Relaxed structures: Sn4S7Se

A uniaxial stress strained Sn4S7Se along [001]. Positive strain is tensile. Indices refer to the conventional cell of the ordered crystal (Cm). On the hexagonal axes of the simpler crystal in which S and Se aren't told apart, [001] is of the type <10-10>. The atoms and the rest of the lattice relaxed, so that the only stress is the imposed one.

Sn4S7Se (Cm), relaxed in LDA (CP2K):
{"group": "Cm", "cell": {"a": 12.968, "b": 3.658, "c": 12.663, "beta": 119.15}, "sites": [["S", "2a", 0.1285, 0.5, 0.6461], ["S", "2a", 0.1292, 0, 0.8979], ["S", "2a", 0.1303, 0, 0.3989], ["S", "2a", 0.1307, 0.5, 0.1493], ["S", "2a", 0.3718, 0, 0.3519], ["S", "2a", 0.3723, 0.5, 0.6005], ["S", "2a", 0.3735, 0.5, 0.1059], ["Se", "2a", 0.3601, 0, 0.8474], ["Sn", "2a", 0.0006, 0.5, 0.7489], ["Sn", "2a", 0.0017, 0.5, 0.2516], ["Sn", "2a", 0.0019, 0, 0.0028], ["Sn", "2a", 0.4994, 0.5, 0.4986]]}

Sn4S7Se (Cm), -2% uniaxial strain along [001], relaxed in PBE+D3(BJ) (VASP):
{"group": "Cm", "cell": {"a": 13.34, "b": 3.708, "c": 12.516, "beta": 118.19}, "sites": [["S", "2a", 0.1263, 0.5, 0.6455], ["S", "2a", 0.1267, 0, 0.8968], ["S", "2a", 0.1281, 0, 0.398], ["S", "2a", 0.1281, 0.5, 0.1479], ["S", "2a", 0.3744, 0, 0.3531], ["S", "2a", 0.3747, 0.5, 0.6016], ["S", "2a", 0.376, 0.5, 0.1071], ["Se", "2a", 0.3616, 0, 0.848], ["Sn", "2a", 0.0006, 0.5, 0.7489], ["Sn", "2a", 0.0018, 0, 0.0026], ["Sn", "2a", 0.0019, 0.5, 0.2517], ["Sn", "2a", 0.4998, 0.5, 0.4988]]}

Sn4S7Se (Cm), -2% uniaxial strain along [001], relaxed in LDA (CP2K):
{"group": "Cm", "cell": {"a": 13.021, "b": 3.674, "c": 12.409, "beta": 118.62}, "sites": [["S", "2a", 0.1281, 0.5, 0.6462], ["S", "2a", 0.1288, 0, 0.8979], ["S", "2a", 0.13, 0, 0.399], ["S", "2a", 0.1302, 0.5, 0.149], ["S", "2a", 0.3723, 0, 0.352], ["S", "2a", 0.3726, 0.5, 0.6006], ["S", "2a", 0.3739, 0.5, 0.1061], ["Se", "2a", 0.3604, 0, 0.8475], ["Sn", "2a", 0.0006, 0.5, 0.7489], ["Sn", "2a", 0.0017, 0, 0.0025], ["Sn", "2a", 0.0019, 0.5, 0.2516], ["Sn", "2a", 0.4995, 0.5, 0.4986]]}

Sn4S7Se (Cm), -1% uniaxial strain along [001], relaxed in PBE+D3(BJ) (VASP):
{"group": "Cm", "cell": {"a": 13.32, "b": 3.699, "c": 12.644, "beta": 118.4}, "sites": [["S", "2a", 0.1242, 0, 0.893], ["S", "2a", 0.1253, 0, 0.3983], ["S", "2a", 0.1256, 0.5, 0.6468], ["S", "2a", 0.3718, 0, 0.852], ["S", "2a", 0.372, 0.5, 0.6021], ["S", "2a", 0.3732, 0.5, 0.1032], ["S", "2a", 0.3736, 0, 0.3546], ["Se", "2a", 0.1384, 0.5, 0.1519], ["Sn", "2a", 0.0002, 0, 0.5011], ["Sn", "2a", 0.4981, 0.5, 0.9973], ["Sn", "2a", 0.4983, 0, 0.7484], ["Sn", "2a", 0.4993, 0, 0.2511]]}

Sn4S7Se (Cm), -1% uniaxial strain along [001], relaxed in LDA (CP2K):
{"group": "Cm", "cell": {"a": 12.992, "b": 3.666, "c": 12.536, "beta": 118.86}, "sites": [["S", "2a", 0.1283, 0.5, 0.6461], ["S", "2a", 0.129, 0, 0.8979], ["S", "2a", 0.1301, 0, 0.3989], ["S", "2a", 0.1305, 0.5, 0.1491], ["S", "2a", 0.372, 0, 0.352], ["S", "2a", 0.3725, 0.5, 0.6006], ["S", "2a", 0.3737, 0.5, 0.1061], ["Se", "2a", 0.3602, 0, 0.8475], ["Sn", "2a", 0.0006, 0.5, 0.7489], ["Sn", "2a", 0.0018, 0, 0.0026], ["Sn", "2a", 0.0018, 0.5, 0.2516], ["Sn", "2a", 0.4995, 0.5, 0.4986]]}

Sn4S7Se (Cm), +1% uniaxial strain along [001], relaxed in PBE+D3(BJ) (VASP):
{"group": "Cm", "cell": {"a": 13.296, "b": 3.682, "c": 12.899, "beta": 118.91}, "sites": [["S", "2a", 0.1243, 0, 0.8931], ["S", "2a", 0.1252, 0, 0.3983], ["S", "2a", 0.1257, 0.5, 0.6467], ["S", "2a", 0.3718, 0, 0.8519], ["S", "2a", 0.3721, 0.5, 0.6023], ["S", "2a", 0.3733, 0.5, 0.1033], ["S", "2a", 0.3735, 0, 0.3547], ["Se", "2a", 0.1383, 0.5, 0.152], ["Sn", "2a", 0.0001, 0, 0.5011], ["Sn", "2a", 0.498, 0.5, 0.9971], ["Sn", "2a", 0.4985, 0, 0.7484], ["Sn", "2a", 0.4992, 0, 0.2512]]}

Sn4S7Se (Cm), +1% uniaxial strain along [001], relaxed in LDA (CP2K):
{"group": "Cm", "cell": {"a": 12.945, "b": 3.651, "c": 12.789, "beta": 119.52}, "sites": [["S", "2a", 0.1288, 0.5, 0.6463], ["S", "2a", 0.1295, 0, 0.8981], ["S", "2a", 0.1305, 0, 0.3991], ["S", "2a", 0.131, 0.5, 0.1496], ["S", "2a", 0.3714, 0, 0.3517], ["S", "2a", 0.3721, 0.5, 0.6003], ["S", "2a", 0.3731, 0.5, 0.1056], ["Se", "2a", 0.3599, 0, 0.8472], ["Sn", "2a", 0.0007, 0.5, 0.7489], ["Sn", "2a", 0.0016, 0.5, 0.2516], ["Sn", "2a", 0.002, 0, 0.0029], ["Sn", "2a", 0.4994, 0.5, 0.4986]]}

Sn4S7Se (Cm), +2% uniaxial strain along [001], relaxed in PBE+D3(BJ) (VASP):
{"group": "Cm", "cell": {"a": 13.274, "b": 3.675, "c": 13.027, "beta": 119.2}, "sites": [["S", "2a", 0.1267, 0.5, 0.6453], ["S", "2a", 0.1268, 0, 0.8967], ["S", "2a", 0.1279, 0, 0.3976], ["S", "2a", 0.1283, 0.5, 0.1481], ["S", "2a", 0.3742, 0, 0.3534], ["S", "2a", 0.3748, 0.5, 0.6018], ["S", "2a", 0.3755, 0.5, 0.1069], ["Se", "2a", 0.3616, 0, 0.848], ["Sn", "2a", 0.0008, 0.5, 0.7488], ["Sn", "2a", 0.0014, 0.5, 0.2516], ["Sn", "2a", 0.002, 0, 0.0029], ["Sn", "2a", 0.4999, 0.5, 0.499]]}

Sn4S7Se (Cm), +2% uniaxial strain along [001], relaxed in LDA (CP2K):
{"group": "Cm", "cell": {"a": 12.924, "b": 3.646, "c": 12.916, "beta": 119.9}, "sites": [["S", "2a", 0.129, 0.5, 0.6464], ["S", "2a", 0.1298, 0, 0.8983], ["S", "2a", 0.1306, 0, 0.3992], ["S", "2a", 0.1314, 0.5, 0.1499], ["S", "2a", 0.3711, 0, 0.3515], ["S", "2a", 0.3719, 0.5, 0.6002], ["S", "2a", 0.3728, 0.5, 0.1054], ["Se", "2a", 0.3596, 0, 0.8469], ["Sn", "2a", 0.0007, 0.5, 0.7489], ["Sn", "2a", 0.0015, 0.5, 0.2516], ["Sn", "2a", 0.0021, 0, 0.0031], ["Sn", "2a", 0.4994, 0.5, 0.4986]]}

Sn4S7Se (Cm), +2% uniaxial strain along [001], other dimensions held, relaxed in PBE+D3(BJ) (VASP):
{"group": "Cm", "cell": {"a": 13.367, "b": 3.69, "c": 13.027, "beta": 119.09}, "sites": [["S", "2a", 0.1256, 0, 0.8962], ["S", "2a", 0.1257, 0.5, 0.6451], ["S", "2a", 0.1269, 0, 0.3972], ["S", "2a", 0.1271, 0.5, 0.1475], ["S", "2a", 0.3755, 0, 0.354], ["S", "2a", 0.3759, 0.5, 0.6021], ["S", "2a", 0.3766, 0.5, 0.1074], ["Se", "2a", 0.3625, 0, 0.8483], ["Sn", "2a", 0.0001, 0, 0.4991], ["Sn", "2a", 0.0008, 0.5, 0.7488], ["Sn", "2a", 0.0015, 0.5, 0.2516], ["Sn", "2a", 0.0018, 0, 0.0028]]}

Sn4S7Se (Cm), +2% uniaxial strain along [001], other dimensions held, relaxed in LDA (CP2K):
{"group": "Cm", "cell": {"a": 13.03, "b": 3.658, "c": 12.916, "beta": 119.65}, "sites": [["S", "2a", 0.1279, 0.5, 0.646], ["S", "2a", 0.1282, 0, 0.8975], ["S", "2a", 0.1294, 0, 0.3985], ["S", "2a", 0.1298, 0.5, 0.149], ["S", "2a", 0.3728, 0, 0.3524], ["S", "2a", 0.3733, 0.5, 0.6008], ["S", "2a", 0.3742, 0.5, 0.1062], ["Se", "2a", 0.3608, 0, 0.8475], ["Sn", "2a", 0.0006, 0.5, 0.7488], ["Sn", "2a", 0.0016, 0.5, 0.2516], ["Sn", "2a", 0.0018, 0, 0.0029], ["Sn", "2a", 0.4997, 0.5, 0.4988]]}
